Relaxed structures: Zr2Al2Si2C5

One point defect at a time was put into Zr2Al2Si2C5: Al vacancy; Al-on-Zr antisite; Si-on-Zr antisite. The perfect cell has 33 atoms. Its lattice was held, and the atoms relaxed.

Zr2Al2Si2C5 (R-3m), relaxed in PBEsol:
{"group": "R-3m", "cell": {"a": 3.277, "c": 40.179}, "sites": [["Al", "6c", 0, 0, 0.3099], ["C", "3b", 0, 0, 0.5], ["C", "6c", 0, 0, 0.2408], ["C", "6c", 0, 0, 0.3645], ["Si", "6c", 0, 0, 0.4105], ["Zr", "6c", 0, 0, 0.1355]]}

A neutral Al vacancy in Zr2Al2Si2C5 (R-3m), 33-atom cell, relaxed in r2SCAN:
32
Lattice="-4.9215 2.8414 0 4.9215 2.8414 0 -1.6405 -0.9471 -13.5327" pbc="T T T"
Al 0 0 -12.568
Al 1.641 2.841 -12.568
C -1.641 0.927 -12.267
C 1.623 0.957 -12.267
C 0.017 3.799 -12.266
Si -1.64 0.997 -10.509
Si -3.238 3.764 -10.509
Si -0.043 3.764 -10.509
C 0 0 -9.738
C -1.64 2.842 -9.704
C 1.64 2.841 -9.738
Zr -3.286 1.892 -8.099
Zr 0.005 1.891 -8.099
Zr 3.281 1.9 -8.099
C -1.641 0.947 -6.792
C 1.641 0.947 -6.792
C 0 3.788 -6.795
Zr 0 0.003 -5.487
Zr -1.644 2.84 -5.489
Zr 1.643 2.84 -5.487
C -3.253 1.91 -3.847
C 0 1.862 -3.847
C 3.253 1.91 -3.847
Si 0 3.788 -3.176
Si -1.64 0.947 -3.032
Si 1.641 0.947 -3.032
C 0 3.789 -1.434
C -1.64 0.947 -1.223
C 1.641 0.947 -1.223
Al 0 2.016 -0.755
Al -1.535 4.675 -0.755
Al 1.535 4.675 -0.755

A neutral Al vacancy in Zr2Al2Si2C5 (R-3m), 33-atom cell, relaxed in PBEsol:
32
Lattice="-4.9159 2.8382 0 4.9159 2.8382 0 -1.6386 -0.9461 -13.3928" pbc="T T T"
Al 0 0 -12.425
Al 1.639 2.838 -12.425
C -1.639 0.959 -12.133
C -3.266 3.778 -12.133
C -0.011 3.778 -12.133
Si -1.639 0.999 -10.364
Si -3.232 3.758 -10.364
Si -0.046 3.758 -10.364
C 0 -0.001 -9.623
C -1.638 2.838 -9.568
C 1.638 2.838 -9.623
Zr -3.281 1.89 -8.009
Zr 0.004 1.889 -8.009
Zr 3.277 1.897 -8.009
C -1.639 0.947 -6.721
C -3.277 3.784 -6.721
C -0.001 3.784 -6.722
Zr 0 0.004 -5.433
Zr -1.642 2.836 -5.433
Zr 1.642 2.836 -5.433
C -3.248 1.909 -3.83
C 0 1.858 -3.83
C 3.248 1.909 -3.83
Si 0 3.784 -3.183
Si -1.639 0.946 -3.03
Si 1.639 0.946 -3.03
C 0 3.784 -1.438
C -1.639 0.946 -1.215
C 1.639 0.946 -1.215
Al 0 2.014 -0.762
Al -1.533 4.67 -0.762
Al 1.534 4.67 -0.762

A neutral Al-on-Zr antisite in Zr2Al2Si2C5 (R-3m), 33-atom cell, relaxed in r2SCAN:
33
Lattice="-4.9215 2.8414 0 4.9215 2.8414 0 -1.6405 -0.9471 -13.5327" pbc="T T T"
Al 0.004 0.003 -12.585
Al -1.641 2.837 -12.585
Al 1.636 2.843 -12.585
C -1.641 0.943 -12.286
C 1.644 0.949 -12.286
C -0.004 3.791 -12.286
Si -1.641 0.919 -10.427
Si 1.665 0.961 -10.427
Si -0.024 3.802 -10.427
C 0.002 0.001 -9.811
C -1.641 2.84 -9.811
C 1.639 2.842 -9.811
Zr -3.281 1.894 -8.029
Zr 0 1.894 -8.029
Al 3.281 1.894 -7.72
C -1.641 0.905 -6.829
C 1.677 0.968 -6.829
C -0.036 3.809 -6.829
Zr -0.003 -0.002 -5.501
Zr -1.64 2.845 -5.501
Zr 1.643 2.84 -5.501
C -3.281 1.894 -3.752
C 0 1.894 -3.752
C 3.281 1.894 -3.737
Si -1.641 0.946 -3.114
Si 1.642 0.948 -3.114
Si -0.001 3.789 -3.114
C -1.642 0.949 -1.271
C 1.641 0.947 -1.271
C 0.001 3.786 -1.271
Al -3.283 1.895 -0.932
Al 0 1.892 -0.932
Al 3.283 1.895 -0.939

A neutral Al-on-Zr antisite in Zr2Al2Si2C5 (R-3m), 33-atom cell, relaxed in PBEsol:
33
Lattice="-4.9159 2.8382 0 4.9159 2.8382 0 -1.6386 -0.9461 -13.3928" pbc="T T T"
Al 0.004 0.002 -12.445
Al -1.639 2.834 -12.445
Al 1.635 2.84 -12.445
C -1.639 0.942 -12.144
C 1.642 0.948 -12.144
C -0.003 3.786 -12.144
Si -1.639 0.916 -10.285
Si 1.665 0.961 -10.286
Si -0.026 3.799 -10.285
C -0.003 -0.002 -9.671
C -1.639 2.841 -9.672
C 1.641 2.837 -9.672
Zr -3.277 1.892 -7.948
Zr 0 1.892 -7.948
Al 3.277 1.892 -7.678
C -1.639 0.906 -6.751
C 1.673 0.966 -6.752
C -0.034 3.804 -6.751
Zr -0.003 -0.002 -5.445
Zr -1.639 2.841 -5.445
Zr 1.641 2.837 -5.445
C -3.278 1.892 -3.746
C 0 1.892 -3.746
C 3.278 1.892 -3.734
Si -1.639 0.945 -3.113
Si 1.64 0.947 -3.113
Si -0.001 3.784 -3.113
C -1.64 0.948 -1.269
C 1.639 0.946 -1.269
C 0.001 3.782 -1.269
Al -3.279 1.893 -0.935
Al 0 1.89 -0.935
Al 3.279 1.893 -0.941

A neutral Si-on-Zr antisite in Zr2Al2Si2C5 (R-3m), 33-atom cell, relaxed in r2SCAN:
33
Lattice="-4.9215 2.8414 0 4.9215 2.8414 0 -1.6405 -0.9471 -13.5327" pbc="T T T"
Al 0.009 0.005 -12.564
Al -1.64 2.83 -12.564
Al 1.631 2.847 -12.564
C -1.641 0.934 -12.304
C 1.652 0.954 -12.304
C -0.011 3.795 -12.304
Si -1.641 0.903 -10.437
Si 1.679 0.969 -10.437
Si -0.038 3.81 -10.437
C 0.036 0.021 -9.848
C -1.641 2.8 -9.848
C 1.604 2.862 -9.848
Zr -3.281 1.894 -8.087
Zr 0 1.894 -8.087
Si 3.281 1.894 -7.474
C -1.641 0.855 -6.86
C 1.721 0.993 -6.86
C -0.08 3.835 -6.86
Zr 0.037 0.021 -5.463
Zr -1.641 2.798 -5.464
Zr 1.603 2.863 -5.464
C -3.282 1.895 -3.756
C 0 1.893 -3.756
C 3.282 1.895 -3.766
Si -1.642 0.944 -3.111
Si 1.646 0.95 -3.111
Si -0.003 3.788 -3.111
C -1.645 0.949 -1.281
C 1.645 0.95 -1.282
C -0.001 3.784 -1.281
Al -3.287 1.898 -0.92
Al 0 1.888 -0.92
Al 3.287 1.898 -0.917

A neutral Si-on-Zr antisite in Zr2Al2Si2C5 (R-3m), 33-atom cell, relaxed in PBEsol:
33
Lattice="-4.9159 2.8382 0 4.9159 2.8382 0 -1.6386 -0.9461 -13.3928" pbc="T T T"
Al 0.01 0.006 -12.419
Al -1.639 2.827 -12.419
Al 1.629 2.844 -12.419
C -1.639 0.934 -12.153
C 1.649 0.952 -12.153
C -0.011 3.79 -12.153
Si -1.639 0.89 -10.284
Si 1.688 0.974 -10.284
Si -0.049 3.812 -10.284
C 0.029 0.017 -9.695
C -1.639 2.804 -9.695
C 1.609 2.855 -9.695
Zr -3.277 1.892 -8.011
Zr 0 1.892 -8.011
Si 3.278 1.892 -7.471
C -1.639 0.854 -6.787
C 1.718 0.992 -6.787
C -0.079 3.83 -6.787
Zr 0.031 0.018 -5.42
Zr -1.639 2.802 -5.42
Zr 1.607 2.856 -5.42
C -3.278 1.893 -3.755
C 0 1.891 -3.755
C 3.278 1.893 -3.768
Si -1.64 0.944 -3.113
Si 1.643 0.948 -3.113
Si -0.002 3.784 -3.113
C -1.643 0.948 -1.279
C 1.644 0.949 -1.279
C -0.001 3.779 -1.279
Al -3.283 1.895 -0.921
Al 0 1.885 -0.921
Al 3.283 1.895 -0.918
